Computed properties of Sr2MoRuO6 (I4/m)

The starting structure is that of SrRuO3 (I4/mcm), with half of the Ru replaced by Mo in one ordered arrangement.

How was it computed?
Quantum ESPRESSO relaxed the cell in PBE, with PseudoDojo 0.4.1 norm-conserving PBE pseudopotentials, cutoffs of 80 Ry for the orbitals and 320 Ry for the density, and Gaussian smearing of 0.02 eV. A copy was also relaxed with the machine-learned potential MACE-MPA-0.

Computing times, on virtual CPUs of a shared server
Method | k-points | One run
PBE (Quantum ESPRESSO) | 6×6×6 | 1.7 min on 8 CPUs
MACE-MPA-0 | n/a | under 1 s on 1 CPU
One run is the wall time to compute the 10-atom cell from scratch, at fixed geometry with those k-points, plus any analysis of its bands, orbitals and charges, which differs between methods.

What does the calculation predict?
Property | PBE | MACE-MPA-0
Band gap (eV) | 0.34 | n/a
Formation energy (eV/atom) | −2.161 | n/a
Volume per atom (Å³) | 12.50 | 12.89
Highest TO phonon at Γ (cm⁻¹) | n/a | 508

In PBE the valence edge is mainly Ru d and O p; the conduction edge is mainly Mo d.

What is known of its stability?
At 0 K, PBE in the program GPAW finds it unstable, with imaginary vibration at the zone centre (down to 34i cm⁻¹).

Where are the atoms?
{"space_group": "I4/m (No. 87)", "abc_angstrom": [5.597, 5.597, 7.98], "angles": [90, 90, 90], "sites": [["O", "8h", 0.2781, 0.2091, 0], ["O", "4e", 0, 0, 0.2441], ["Sr", "4d", 0, 0.5, 0.25], ["Mo", "2a", 0, 0, 0], ["Ru", "2b", 0, 0, 0.5]]}